Relaxed structures from a DFT study of 3C-SiC (F-43m) with N on 6.25% of the C sites (3.0×10²¹ cm⁻³); periodic array of neutral dopants, at the undoped r2SCAN lattice

They can include metastable forms, forms that only their symmetry keeps from distorting, and reference structures, such as a clean host or a free molecule. Many lattices were held, and may come from another functional.

A doped cell (Si16C15N), relaxed in r2SCAN on the undoped crystal's lattice:
{"group": "I-43m", "cell": {"a": 8.713}, "sites": [["C", "6b", 0, 0, 0.5], ["C", "24g", 0.0005, 0.2488, 0.2488], ["N", "2a", 0, 0, 0], ["Si", "8c", 0.1267, 0.1267, 0.8733], ["Si", "24g", 0.1249, 0.3748, 0.6252]]}
